Relaxed structures: Mo4AlRuN2

A uniaxial stress strained Mo4AlRuN2 along [11-20]. Positive strain is tensile. The atoms and the rest of the lattice relaxed, so that the only stress is the imposed one.

Mo4AlRuN2 (P-6m2), relaxed in r2SCAN (VASP):
{"group": "P-6m2", "cell": {"a": 2.825, "c": 14.594}, "sites": [["Al", "1a", 0, 0, 0], ["Mo", "2i", "2/3", "1/3", 0.1545], ["Mo", "2i", "2/3", "1/3", 0.3496], ["N", "2h", "1/3", "2/3", 0.2498], ["Ru", "1b", 0, 0, 0.5]]}

Mo4AlRuN2 (P-6m2), relaxed in PBEsol (VASP):
{"group": "P-6m2", "cell": {"a": 2.813, "c": 14.476}, "sites": [["Al", "1a", 0, 0, 0], ["Mo", "2i", "2/3", "1/3", 0.1552], ["Mo", "2i", "2/3", "1/3", 0.3496], ["N", "2h", "1/3", "2/3", 0.2501], ["Ru", "1b", 0, 0, 0.5]]}

Mo4AlRuN2 (P-6m2), -0.5% uniaxial strain along [11-20], relaxed in r2SCAN (VASP):
{"group": "Amm2", "cell": {"a": 14.607, "b": 2.811, "c": 4.909}, "sites": [["Al", "2a", 0, 0, 0.6678], ["Mo", "4c", 0.1544, 0, 0.0005], ["Mo", "4c", 0.3497, 0, 0.0007], ["N", "4c", 0.2498, 0, 0.3311], ["Ru", "2b", 0.5, 0, 0.6676]]}

Mo4AlRuN2 (P-6m2), -0.5% uniaxial strain along [11-20], relaxed in PBEsol (VASP):
{"group": "Amm2", "cell": {"a": 14.489, "b": 2.799, "c": 4.886}, "sites": [["Al", "2a", 0, 0, 0.6677], ["Mo", "4c", 0.1552, 0, 0.0004], ["Mo", "4c", 0.3497, 0, 0.0005], ["N", "4c", 0.2501, 0, 0.3315], ["Ru", "2b", 0.5, 0, 0.6676]]}

Mo4AlRuN2 (P-6m2), -1% uniaxial strain along [11-20], relaxed in r2SCAN (VASP):
{"group": "Amm2", "cell": {"a": 14.627, "b": 2.797, "c": 4.918}, "sites": [["Al", "2a", 0, 0, 0.6687], ["Mo", "4c", 0.1543, 0, 0.0008], ["Mo", "4c", 0.3497, 0, 0.0011], ["N", "4c", 0.2497, 0, 0.3296], ["Ru", "2b", 0.5, 0, 0.6685]]}

Mo4AlRuN2 (P-6m2), -1% uniaxial strain along [11-20], relaxed in PBEsol (VASP):
{"group": "Amm2", "cell": {"a": 14.506, "b": 2.785, "c": 4.897}, "sites": [["Al", "2a", 0, 0, 0.6686], ["Mo", "4c", 0.1551, 0, 0.0006], ["Mo", "4c", 0.3497, 0, 0.0008], ["N", "4c", 0.2501, 0, 0.33], ["Ru", "2b", 0.5, 0, 0.6685]]}

Mo4AlRuN2 (P-6m2), -1.5% uniaxial strain along [11-20], relaxed in r2SCAN (VASP):
{"group": "Amm2", "cell": {"a": 14.649, "b": 2.783, "c": 4.927}, "sites": [["Al", "2a", 0, 0, 0.6695], ["Mo", "4c", 0.1542, 0, 0.0009], ["Mo", "4c", 0.3497, 0, 0.0013], ["N", "4c", 0.2496, 0, 0.3282], ["Ru", "2b", 0.5, 0, 0.6694]]}

Mo4AlRuN2 (P-6m2), -1.5% uniaxial strain along [11-20], relaxed in PBEsol (VASP):
{"group": "Amm2", "cell": {"a": 14.525, "b": 2.771, "c": 4.905}, "sites": [["Al", "2a", 0, 0, 0.6694], ["Mo", "4c", 0.155, 0, 0.0008], ["Mo", "4c", 0.3497, 0, 0.0011], ["N", "4c", 0.25, 0, 0.3286], ["Ru", "2b", 0.5, 0, 0.6695]]}

Mo4AlRuN2 (P-6m2), -1.5% uniaxial strain along [11-20], other dimensions held, relaxed in r2SCAN (VASP):
{"group": "Amm2", "cell": {"a": 14.596, "b": 2.783, "c": 4.893}, "sites": [["Al", "2a", 0, 0, 0.6689], ["Mo", "4c", 0.1538, 0, 0.0008], ["Mo", "4c", 0.3497, 0, 0.0012], ["N", "4c", 0.2495, 0, 0.3294], ["Ru", "2b", 0.5, 0, 0.6681]]}

Mo4AlRuN2 (P-6m2), -1.5% uniaxial strain along [11-20], other dimensions held, relaxed in PBEsol (VASP):
{"group": "Amm2", "cell": {"a": 14.476, "b": 2.771, "c": 4.873}, "sites": [["Al", "2a", 0, 0, 0.6688], ["Mo", "4c", 0.1545, 0, 0.0007], ["Mo", "4c", 0.3497, 0, 0.0008], ["N", "4c", 0.2498, 0, 0.3298], ["Ru", "2b", 0.5, 0, 0.6686]]}
